Relaxed structures: SiSI2

A uniaxial stress strained SiSI2 along [010]. Positive strain is tensile. Indices refer to the conventional cell of the ordered crystal (C2/m). The atoms and the rest of the lattice relaxed, so that the only stress is the imposed one.

SiSI2 (C2/m), -3% uniaxial strain along [010], relaxed in rVV10:
{"group": "C2/m", "cell": {"a": 15.088, "b": 3.533, "c": 11.228, "beta": 119.65}, "sites": [["I", "4i", 0.0377, 0.5, 0.8538], ["I", "4i", 0.1067, 0, 0.591], ["S", "4i", 0.1994, 0, 0.2004], ["Si", "4i", 0.1918, 0, 0.0112]]}

SiSI2 (C2/m), -1.5% uniaxial strain along [010], relaxed in rVV10:
{"group": "C2/m", "cell": {"a": 15.013, "b": 3.587, "c": 11.112, "beta": 119.88}, "sites": [["I", "4i", 0.0361, 0.5, 0.8512], ["I", "4i", 0.1079, 0, 0.5899], ["S", "4i", 0.1983, 0, 0.2013], ["Si", "4i", 0.1909, 0, 0.01]]}

SiSI2 (C2/m), +1.5% uniaxial strain along [010], relaxed in rVV10:
{"group": "C2/m", "cell": {"a": 14.847, "b": 3.697, "c": 10.937, "beta": 120.15}, "sites": [["I", "4i", 0.0333, 0.5, 0.8468], ["I", "4i", 0.1095, 0, 0.5883], ["S", "4i", 0.1956, 0, 0.2018], ["Si", "4i", 0.1892, 0, 0.0079]]}

SiSI2 (C2/m), +3% uniaxial strain along [010], relaxed in rVV10:
{"group": "C2/m", "cell": {"a": 14.781, "b": 3.751, "c": 10.871, "beta": 120.36}, "sites": [["I", "4i", 0.032, 0.5, 0.8445], ["I", "4i", 0.11, 0, 0.5881], ["S", "4i", 0.194, 0, 0.2014], ["Si", "4i", 0.1882, 0, 0.0069]]}

SiSI2 (C2/m), +3% uniaxial strain along [010], other dimensions held, relaxed in rVV10:
{"group": "C2/m", "cell": {"a": 14.927, "b": 3.751, "c": 11.006, "beta": 119.98}, "sites": [["I", "4i", 0.0346, 0.5, 0.8491], ["I", "4i", 0.1084, 0, 0.5891], ["S", "4i", 0.1969, 0, 0.2017], ["Si", "4i", 0.1893, 0, 0.0086]]}
